Relaxed structures: Ag6Al5

In Ag6Al5, one Al atom in 15 (next to 4 Ag and 8 Al) was replaced by Ge or Pb. All runs used one cell of 33 atoms, in which the atoms and the lattice relaxed.

Ag6Al5 (Cm), relaxed in r2SCAN:
{"group": "Cm", "cell": {"a": 14.822, "b": 2.911, "c": 8.41, "beta": 91.76}, "sites": [["Ag", "2a", 0.0001, 0, 0.0014], ["Ag", "2a", 0.1341, 0.5, 0.2], ["Ag", "2a", 0.1843, 0, 0.9088], ["Ag", "2a", 0.274, 0, 0.3865], ["Ag", "2a", 0.3208, 0.5, 0.1033], ["Ag", "2a", 0.416, 0.5, 0.5653], ["Al", "2a", 0.0501, 0.5, 0.7355], ["Al", "2a", 0.0919, 0, 0.4611], ["Al", "2a", 0.2301, 0.5, 0.645], ["Al", "2a", 0.3639, 0, 0.8323], ["Al", "2a", 0.4534, 0, 0.2818]]}

Ag6Al5 (Cm), relaxed in PBEsol:
{"group": "Cm", "cell": {"a": 14.751, "b": 2.904, "c": 8.33, "beta": 91.43}, "sites": [["Ag", "2a", 0.001, 0, 0.0027], ["Ag", "2a", 0.1338, 0.5, 0.1989], ["Ag", "2a", 0.1854, 0, 0.9085], ["Ag", "2a", 0.2731, 0, 0.3862], ["Ag", "2a", 0.3201, 0.5, 0.1033], ["Ag", "2a", 0.4154, 0.5, 0.565], ["Al", "2a", 0.0506, 0.5, 0.7371], ["Al", "2a", 0.0912, 0, 0.4587], ["Al", "2a", 0.2312, 0.5, 0.6452], ["Al", "2a", 0.3656, 0, 0.836], ["Al", "2a", 0.4513, 0, 0.2793]]}

Ag6Al5 (Cm), relaxed in HSEsol:
{"group": "Cm", "cell": {"a": 14.765, "b": 2.899, "c": 8.36, "beta": 91.62}, "sites": [["Ag", "2a", 0.0008, 0, 0.0025], ["Ag", "2a", 0.1344, 0.5, 0.1995], ["Ag", "2a", 0.1847, 0, 0.9093], ["Ag", "2a", 0.2738, 0, 0.3863], ["Ag", "2a", 0.3204, 0.5, 0.1031], ["Ag", "2a", 0.4153, 0.5, 0.5653], ["Al", "2a", 0.0503, 0.5, 0.7359], ["Al", "2a", 0.0915, 0, 0.4592], ["Al", "2a", 0.2307, 0.5, 0.6451], ["Al", "2a", 0.3645, 0, 0.8343], ["Al", "2a", 0.4524, 0, 0.2804]]}

Ag6Al5 (Cm), relaxed in HSE06:
{"group": "Cm", "cell": {"a": 14.925, "b": 2.927, "c": 8.469, "beta": 91.56}, "sites": [["Ag", "2a", 0.0004, 0, 0.0015], ["Ag", "2a", 0.1342, 0.5, 0.2004], ["Ag", "2a", 0.1844, 0, 0.9088], ["Ag", "2a", 0.2738, 0, 0.3869], ["Ag", "2a", 0.3208, 0.5, 0.1031], ["Ag", "2a", 0.4154, 0.5, 0.5653], ["Al", "2a", 0.0502, 0.5, 0.7351], ["Al", "2a", 0.0915, 0, 0.4606], ["Al", "2a", 0.2305, 0.5, 0.6453], ["Al", "2a", 0.364, 0, 0.8323], ["Al", "2a", 0.4534, 0, 0.2817]]}

Ge substituting for Al (next to 4 Ag and 8 Al) in Ag6Al5 (Cm), 1 in 15, relaxed in r2SCAN:
33
Lattice="-0.2879 0 8.3595 -7.3866 -4.4251 0.0344 7.3866 -4.4251 -0.0344" pbc="T T T"
Ag 0.002 -5.9 0.002
Ag 0.001 -2.946 0.013
Ag 0.001 -0.004 0.013
Ag 4.709 -4.434 0.835
Ag -2.67 -5.9 0.886
Ag -2.678 -2.941 0.869
Ag 1.929 -7.382 1.634
Ag 1.929 -4.418 1.634
Ag 1.925 -1.475 1.659
Al -0.767 -7.374 2.355
Al -0.767 -4.426 2.355
Al -0.756 -1.475 2.355
Ag 3.986 -5.9 3.206
Ag -3.462 -4.411 3.24
Ag 3.924 -2.964 3.206
Ge 1.189 -5.9 3.905
Al -6.153 -4.44 3.892
Al 1.233 -2.935 3.858
Ag 6.006 -4.416 4.693
Ag -1.381 -2.959 4.728
Ag -1.498 -5.9 4.758
Al -4.198 -5.9 5.409
Al 3.22 -4.413 5.377
Al -4.167 -2.962 5.411
Al 0.531 -7.397 6.153
Al 0.531 -4.404 6.153
Al 0.534 -1.475 6.155
Al -2.253 -1.475 6.95
Al -2.248 -7.382 6.976
Al -2.248 -4.418 6.976
Ag 2.45 -5.9 7.553
Ag -4.917 -4.43 7.623
Ag 2.469 -2.945 7.589

Ge substituting for Al (next to 4 Ag and 8 Al) in Ag6Al5 (Cm), 1 in 15, relaxed in PBEsol:
33
Lattice="-0.2674 0 8.2701 -7.3422 -4.423 0.0174 7.3422 -4.423 -0.0174" pbc="T T T"
Ag 0.012 -5.897 0.007
Ag -7.331 -4.427 0.041
Ag 0.012 -2.945 0.024
Ag 4.672 -4.431 0.838
Ag -2.662 -5.897 0.869
Ag -2.671 -2.94 0.855
Ag 1.915 -7.374 1.621
Ag 1.915 -4.421 1.621
Ag 1.913 -1.474 1.64
Al -0.785 -7.369 2.305
Al -0.785 -4.426 2.305
Al -0.773 -1.474 2.306
Ag 3.958 -5.897 3.182
Ag -3.442 -4.41 3.198
Ag 3.9 -2.961 3.18
Ge 1.191 -5.897 3.845
Al -6.114 -4.432 3.816
Al 1.228 -2.94 3.799
Ag -1.477 -5.897 4.701
Ag 5.976 -4.414 4.656
Ag -1.367 -2.958 4.674
Al -4.154 -5.897 5.338
Al 3.225 -4.415 5.326
Al -4.117 -2.957 5.343
Al 0.548 -7.392 6.1
Al 0.548 -4.402 6.1
Al 0.55 -1.474 6.101
Al -2.2 -7.378 6.925
Al -2.2 -4.417 6.925
Al -2.201 -1.474 6.904
Ag 2.466 -5.897 7.479
Ag -4.859 -4.427 7.53
Ag 2.483 -2.945 7.512

Ge substituting for Al (next to 4 Ag and 8 Al) in Ag6Al5 (Cm), 1 in 15, relaxed in HSEsol:
33
Lattice="-0.2952 0 8.2889 -7.3371 -4.4264 0.0423 7.3371 -4.4264 -0.0423" pbc="T T T"
Ag 0.007 -2.946 0.023
Ag 0.007 -0.005 0.023
Ag 4.67 -4.437 0.823
Ag -2.656 -5.902 0.88
Ag -2.668 -2.94 0.866
Ag 1.918 -7.379 1.622
Ag 1.918 -4.425 1.622
Ag 1.92 -1.475 1.644
Al -0.774 -7.372 2.319
Al -0.774 -4.432 2.319
Al -0.762 -1.475 2.32
Ag 3.953 -5.902 3.177
Ag -3.434 -4.415 3.22
Ag 3.904 -2.963 3.178
Al 1.219 -2.94 3.809
Ge 1.178 -5.902 3.85
Al -6.118 -4.437 3.852
Ag 5.955 -4.418 4.648
Ag -1.485 -5.902 4.728
Ag -1.382 -2.959 4.69
Al 3.19 -4.416 5.322
Al -4.178 -5.902 5.364
Al -4.147 -2.961 5.365
Al 0.523 -7.4 6.102
Al 0.523 -4.403 6.102
Al 0.523 -1.475 6.105
Al -2.241 -7.387 6.937
Al -2.241 -4.416 6.937
Al -2.244 -1.475 6.91
Ag 2.427 -5.902 7.489
Ag 2.444 -2.948 7.527
Ag -4.893 -4.43 7.569
Ag -0.289 -5.902 8.284

Ge substituting for Al (next to 4 Ag and 8 Al) in Ag6Al5 (Cm), 1 in 15, relaxed in HSE06:
33
Lattice="-0.2913 0 8.3923 -7.4273 -4.4704 0.0361 7.4273 -4.4704 -0.0361" pbc="T T T"
Ag 0.004 -2.974 0.012
Ag 0.004 -0.006 0.012
Ag 4.737 -4.481 0.835
Ag -2.683 -5.961 0.887
Ag -2.691 -2.97 0.871
Ag 1.939 -7.456 1.651
Ag 1.939 -4.465 1.651
Ag 1.936 -1.49 1.673
Al -0.767 -7.444 2.361
Al -0.767 -4.477 2.361
Al -0.758 -1.49 2.362
Ag 4.003 -5.961 3.221
Ag 3.949 -2.993 3.222
Ag -3.478 -4.458 3.258
Ge 1.197 -5.961 3.925
Al -6.189 -4.485 3.912
Al 1.238 -2.966 3.876
Ag 6.031 -4.462 4.707
Ag -1.397 -2.989 4.743
Ag -1.503 -5.961 4.777
Al -4.223 -5.961 5.429
Al 3.23 -4.457 5.396
Al -4.197 -2.994 5.432
Al 0.533 -7.476 6.172
Al 0.533 -4.445 6.172
Al 0.536 -1.49 6.172
Al -2.265 -7.46 7.003
Al -2.265 -4.461 7.003
Al -2.272 -1.49 6.975
Ag 2.461 -5.961 7.584
Ag 2.483 -2.975 7.62
Ag -4.945 -4.475 7.656
Ag -0.288 -5.961 8.386

Pb substituting for Al (next to 4 Ag and 8 Al) in Ag6Al5 (Cm), 1 in 15, relaxed in r2SCAN:
33
Lattice="-0.2709 0 8.4331 -7.4046 -4.4851 0.0192 7.4046 -4.4851 -0.0192" pbc="T T T"
Ag 0.008 -5.98 0.045
Ag -0.022 -2.952 0.021
Ag -0.022 -0.038 0.021
Ag 4.687 -4.513 0.823
Ag -2.717 -2.963 0.842
Ag -2.689 -5.98 0.909
Ag 1.94 -7.553 1.56
Ag 1.94 -4.407 1.56
Ag 1.939 -1.495 1.669
Al -0.85 -7.564 2.301
Al -0.85 -4.396 2.301
Al -0.742 -1.495 2.354
Ag 3.92 -3.022 3.238
Ag 4.099 -5.98 3.25
Ag -3.484 -4.453 3.257
Pb 1.22 -5.98 3.895
Al -6.166 -4.572 3.92
Al 1.238 -2.903 3.9
Ag -1.567 -5.98 4.825
Ag 6.048 -4.449 4.751
Ag -1.357 -3.026 4.77
Al -4.199 -5.98 5.453
Al 3.319 -4.4 5.487
Al -4.085 -3.075 5.506
Al 0.542 -1.495 6.231
Al 0.549 -7.57 6.311
Al 0.549 -4.39 6.311
Al -2.238 -1.495 6.992
Al -2.208 -7.455 7.072
Al -2.208 -4.505 7.072
Ag 2.466 -5.98 7.579
Ag -4.898 -4.52 7.673
Ag 2.507 -2.955 7.654

Pb substituting for Al (next to 4 Ag and 8 Al) in Ag6Al5 (Cm), 1 in 15, relaxed in PBEsol:
33
Lattice="-0.2464 0 8.3316 -7.3827 -4.4697 -0.0019 7.3827 -4.4697 0.0019" pbc="T T T"
Ag -0.008 -2.943 0.039
Ag -0.008 -0.037 0.039
Ag 0.02 -5.96 0.059
Ag 4.673 -4.495 0.828
Ag -2.71 -2.954 0.826
Ag -2.692 -5.96 0.881
Ag 1.94 -7.521 1.551
Ag 1.94 -4.398 1.551
Ag 1.93 -1.49 1.641
Al -0.869 -7.516 2.258
Al -0.869 -4.403 2.258
Al -0.769 -1.49 2.31
Ag 4.075 -5.96 3.226
Ag -3.482 -4.436 3.202
Ag 3.901 -3.013 3.204
Al -6.149 -4.545 3.823
Al 1.234 -2.905 3.825
Pb 1.208 -5.96 3.855
Ag -1.571 -5.96 4.746
Ag 6.042 -4.431 4.707
Ag -1.341 -3.018 4.705
Al -4.174 -5.96 5.361
Al 3.345 -4.402 5.424
Al -4.038 -3.047 5.422
Al 0.564 -1.49 6.167
Al 0.577 -7.537 6.259
Al 0.577 -4.382 6.259
Al -2.182 -1.49 6.936
Al -2.158 -7.43 7.002
Al -2.158 -4.489 7.002
Ag 2.501 -5.96 7.506
Ag -4.845 -4.502 7.561
Ag 2.538 -2.947 7.563

Pb substituting for Al (next to 4 Ag and 8 Al) in Ag6Al5 (Cm), 1 in 15, relaxed in HSEsol:
33
Lattice="-0.2955 0 8.3592 -7.3351 -4.4993 0.0428 7.3351 -4.4993 -0.0428" pbc="T T T"
Ag 0.014 -5.999 0.044
Ag -0.016 -2.955 0.015
Ag -0.016 -0.045 0.015
Ag 4.639 -4.532 0.802
Ag -2.696 -2.966 0.845
Ag -2.666 -5.999 0.921
Ag 1.92 -7.575 1.545
Ag 1.92 -4.423 1.545
Ag 1.919 -1.5 1.649
Al -0.849 -7.589 2.264
Al -0.849 -4.409 2.264
Al -0.757 -1.5 2.316
Ag 4.037 -5.999 3.207
Ag -3.445 -4.472 3.243
Ag 3.89 -3.027 3.2
Pb 1.194 -5.999 3.842
Al 1.214 -2.917 3.846
Al -6.121 -4.582 3.889
Ag 5.968 -4.463 4.689
Ag -1.367 -3.036 4.731
Ag -1.548 -5.999 4.81
Al -4.175 -5.999 5.414
Al 3.257 -4.406 5.421
Al -4.078 -3.092 5.464
Al 0.514 -1.5 6.168
Al 0.526 -7.59 6.254
Al 0.526 -4.408 6.254
Al -2.248 -1.5 6.945
Al -2.212 -7.476 7.044
Al -2.212 -4.522 7.044
Ag 2.42 -5.999 7.509
Ag -4.876 -4.538 7.63
Ag 2.459 -2.961 7.587

Pb substituting for Al (next to 4 Ag and 8 Al) in Ag6Al5 (Cm), 1 in 15, relaxed in HSE06:
33
Lattice="-0.2932 0 8.4659 -7.4133 -4.5531 0.0386 7.4133 -4.5531 -0.0386" pbc="T T T"
Ag 0.015 -6.071 0.036
Ag -0.022 -2.987 0.005
Ag -0.022 -0.048 0.005
Ag 4.692 -4.587 0.809
Ag -2.722 -3.002 0.848
Ag -2.682 -6.071 0.936
Ag 1.934 -7.669 1.573
Ag 1.934 -4.472 1.573
Ag 1.937 -1.518 1.68
Al -0.845 -7.695 2.3
Al -0.845 -4.447 2.3
Al -0.752 -1.518 2.354
Ag 3.93 -3.066 3.245
Ag 4.089 -6.071 3.255
Ag -3.483 -4.522 3.283
Pb 1.214 -6.071 3.91
Al 1.231 -2.944 3.915
Al -6.183 -4.645 3.954
Ag 6.034 -4.514 4.753
Ag -1.379 -3.075 4.792
Ag -1.566 -6.071 4.863
Al -4.217 -6.071 5.485
Al 3.293 -4.442 5.498
Al -4.12 -3.147 5.537
Al 0.523 -1.518 6.243
Al 0.536 -7.694 6.328
Al 0.536 -4.448 6.328
Al -2.28 -1.518 7.01
Al -2.233 -7.558 7.118
Al -2.233 -4.584 7.118
Ag 2.445 -6.071 7.592
Ag -4.923 -4.595 7.725
Ag 2.49 -2.994 7.687
